Relaxed structures: Si3N4

In Si3N4 at 20 GPa, every Si atom was replaced by Ge or Sn. Each began in the structure of Si3N4, and the atoms and the lattice relaxed at 20 GPa within its symmetry.

Ge3N4 (P63/m), at 20 GPa, relaxed in PBEsol (VASP):
{"group": "P6_3/m", "cell": {"a": 7.795, "c": 3.005}, "sites": [["Ge", "6h", 0.1596, 0.4072, 0.75], ["N", "2d", "1/3", "2/3", 0.75], ["N", "6h", 0.0165, 0.3273, 0.25]]}

Sn3N4 (P63/m), at 20 GPa, relaxed in PBEsol (VASP):
{"group": "P6_3/m", "cell": {"a": 8.388, "c": 3.343}, "sites": [["N", "2d", "1/3", "2/3", 0.75], ["N", "6h", 0.0094, 0.6793, 0.75], ["Sn", "6h", 0.1315, 0.4115, 0.75]]}
